Relaxed structures: UCoGa5

A uniaxial stress strained UCoGa5 along [001]. Positive strain is tensile. The atoms and the rest of the lattice relaxed, so that the only stress is the imposed one.

UCoGa5 (P4/mmm), relaxed in PBEsol+SOC:
{"group": "P4/mmm", "cell": {"a": 4.181, "c": 6.605}, "sites": [["Co", "1b", 0, 0, 0.5], ["Ga", "1c", 0.5, 0.5, 0], ["Ga", "4i", 0, 0.5, 0.3067], ["U", "1a", 0, 0, 0]]}

UCoGa5 (P4/mmm), relaxed in r2SCAN+SOC:
{"group": "P4/mmm", "cell": {"a": 4.204, "c": 6.632}, "sites": [["Co", "1b", 0, 0, 0.5], ["Ga", "1c", 0.5, 0.5, 0], ["Ga", "4i", 0, 0.5, 0.3078], ["U", "1a", 0, 0, 0]]}

UCoGa5 (P4/mmm), +1% uniaxial strain along [001], relaxed in r2SCAN:
{"group": "P4/mmm", "cell": {"a": 4.191, "c": 6.694}, "sites": [["Co", "1b", 0, 0, 0.5], ["Ga", "1c", 0.5, 0.5, 0], ["Ga", "4i", 0, 0.5, 0.3082], ["U", "1a", 0, 0, 0]]}

UCoGa5 (P4/mmm), +1% uniaxial strain along [001], relaxed in PBEsol:
{"group": "P4/mmm", "cell": {"a": 4.167, "c": 6.659}, "sites": [["Co", "1b", 0, 0, 0.5], ["Ga", "1c", 0.5, 0.5, 0], ["Ga", "4i", 0, 0.5, 0.3067], ["U", "1a", 0, 0, 0]]}

UCoGa5 (P4/mmm), +1% uniaxial strain along [001], relaxed in PBEsol+SOC:
{"group": "P4/mmm", "cell": {"a": 4.17, "c": 6.671}, "sites": [["Co", "1b", 0, 0, 0.5], ["Ga", "1c", 0.5, 0.5, 0], ["Ga", "4i", 0, 0.5, 0.3072], ["U", "1a", 0, 0, 0]]}

UCoGa5 (P4/mmm), +1% uniaxial strain along [001], relaxed in r2SCAN+SOC:
{"group": "P4/mmm", "cell": {"a": 4.192, "c": 6.698}, "sites": [["Co", "1b", 0, 0, 0.5], ["Ga", "1c", 0.5, 0.5, 0], ["Ga", "4i", 0, 0.5, 0.3084], ["U", "1a", 0, 0, 0]]}

UCoGa5 (P4/mmm), +2% uniaxial strain along [001], relaxed in r2SCAN:
{"group": "P4/mmm", "cell": {"a": 4.18, "c": 6.76}, "sites": [["Co", "1b", 0, 0, 0.5], ["Ga", "1c", 0.5, 0.5, 0], ["Ga", "4i", 0, 0.5, 0.3088], ["U", "1a", 0, 0, 0]]}

UCoGa5 (P4/mmm), +2% uniaxial strain along [001], relaxed in PBEsol:
{"group": "P4/mmm", "cell": {"a": 4.156, "c": 6.725}, "sites": [["Co", "1b", 0, 0, 0.5], ["Ga", "1c", 0.5, 0.5, 0], ["Ga", "4i", 0, 0.5, 0.3072], ["U", "1a", 0, 0, 0]]}

UCoGa5 (P4/mmm), +2% uniaxial strain along [001], relaxed in PBEsol+SOC:
{"group": "P4/mmm", "cell": {"a": 4.159, "c": 6.737}, "sites": [["Co", "1b", 0, 0, 0.5], ["Ga", "1c", 0.5, 0.5, 0], ["Ga", "4i", 0, 0.5, 0.3077], ["U", "1a", 0, 0, 0]]}

UCoGa5 (P4/mmm), +2% uniaxial strain along [001], relaxed in r2SCAN+SOC:
{"group": "P4/mmm", "cell": {"a": 4.182, "c": 6.764}, "sites": [["Co", "1b", 0, 0, 0.5], ["Ga", "1c", 0.5, 0.5, 0], ["Ga", "4i", 0, 0.5, 0.309], ["U", "1a", 0, 0, 0]]}

UCoGa5 (P4/mmm), +3% uniaxial strain along [001], relaxed in r2SCAN:
{"group": "P4/mmm", "cell": {"a": 4.17, "c": 6.827}, "sites": [["Co", "1b", 0, 0, 0.5], ["Ga", "1c", 0.5, 0.5, 0], ["Ga", "4i", 0, 0.5, 0.3094], ["U", "1a", 0, 0, 0]]}

UCoGa5 (P4/mmm), +3% uniaxial strain along [001], relaxed in PBEsol:
{"group": "P4/mmm", "cell": {"a": 4.146, "c": 6.791}, "sites": [["Co", "1b", 0, 0, 0.5], ["Ga", "1c", 0.5, 0.5, 0], ["Ga", "4i", 0, 0.5, 0.3077], ["U", "1a", 0, 0, 0]]}

UCoGa5 (P4/mmm), +3% uniaxial strain along [001], relaxed in PBEsol+SOC:
{"group": "P4/mmm", "cell": {"a": 4.148, "c": 6.803}, "sites": [["Co", "1b", 0, 0, 0.5], ["Ga", "1c", 0.5, 0.5, 0], ["Ga", "4i", 0, 0.5, 0.3082], ["U", "1a", 0, 0, 0]]}

UCoGa5 (P4/mmm), +3% uniaxial strain along [001], relaxed in r2SCAN+SOC:
{"group": "P4/mmm", "cell": {"a": 4.171, "c": 6.83}, "sites": [["Co", "1b", 0, 0, 0.5], ["Ga", "1c", 0.5, 0.5, 0], ["Ga", "4i", 0, 0.5, 0.3096], ["U", "1a", 0, 0, 0]]}

UCoGa5 (P4/mmm), +3% uniaxial strain along [001], relaxed in HSE06:
{"group": "P4/mmm", "cell": {"a": 4.159, "c": 6.821}, "sites": [["Co", "1b", 0, 0, 0.5], ["Ga", "1c", 0.5, 0.5, 0], ["Ga", "4i", 0, 0.5, 0.309], ["U", "1a", 0, 0, 0]]}

UCoGa5 (P4/mmm), +3% uniaxial strain along [001], other dimensions held, relaxed in r2SCAN:
{"group": "P4/mmm", "cell": {"a": 4.202, "c": 6.827}, "sites": [["Co", "1b", 0, 0, 0.5], ["Ga", "1c", 0.5, 0.5, 0], ["Ga", "4i", 0, 0.5, 0.3093], ["U", "1a", 0, 0, 0]]}

UCoGa5 (P4/mmm), +3% uniaxial strain along [001], other dimensions held, relaxed in PBEsol:
{"group": "P4/mmm", "cell": {"a": 4.179, "c": 6.791}, "sites": [["Co", "1b", 0, 0, 0.5], ["Ga", "1c", 0.5, 0.5, 0], ["Ga", "4i", 0, 0.5, 0.3077], ["U", "1a", 0, 0, 0]]}

UCoGa5 (P4/mmm), +3% uniaxial strain along [001], other dimensions held, relaxed in PBEsol+SOC:
{"group": "P4/mmm", "cell": {"a": 4.181, "c": 6.803}, "sites": [["Co", "1b", 0, 0, 0.5], ["Ga", "1c", 0.5, 0.5, 0], ["Ga", "4i", 0, 0.5, 0.3082], ["U", "1a", 0, 0, 0]]}

UCoGa5 (P4/mmm), +3% uniaxial strain along [001], other dimensions held, relaxed in r2SCAN+SOC:
{"group": "P4/mmm", "cell": {"a": 4.204, "c": 6.83}, "sites": [["Co", "1b", 0, 0, 0.5], ["Ga", "1c", 0.5, 0.5, 0], ["Ga", "4i", 0, 0.5, 0.3095], ["U", "1a", 0, 0, 0]]}
